Relaxed structures: SnGe4Si

In SnGe4Si, every Si atom was replaced by C or Pb. Each began in the structure of SnGe4Si, and the atoms and the lattice relaxed within its symmetry.

SnGe4Si (I-4m2), relaxed in PBEsol (GPAW):
{"group": "I-4m2", "cell": {"a": 4.085, "c": 17.386}, "sites": [["Ge", "4e", 0, 0, 0.1578], ["Ge", "4f", 0, 0.5, 0.5772], ["Si", "2b", 0, 0, 0.5], ["Sn", "2c", 0, 0.5, 0.25]]}

SnGe4C (I-4m2), relaxed in PBEsol (GPAW):
{"group": "I-4m2", "cell": {"a": 3.828, "c": 16.793}, "sites": [["C", "2b", 0, 0, 0.5], ["Ge", "4e", 0, 0, 0.1486], ["Ge", "4f", 0, 0.5, 0.5608], ["Sn", "2c", 0, 0.5, 0.25]]}

SnGe4Pb (I-4m2), relaxed in PBEsol (GPAW):
{"group": "I-4m2", "cell": {"a": 4.251, "c": 18.285}, "sites": [["Ge", "4e", 0, 0, 0.1644], ["Ge", "4f", 0, 0.5, 0.5905], ["Pb", "2b", 0, 0, 0.5], ["Sn", "2c", 0, 0.5, 0.25]]}
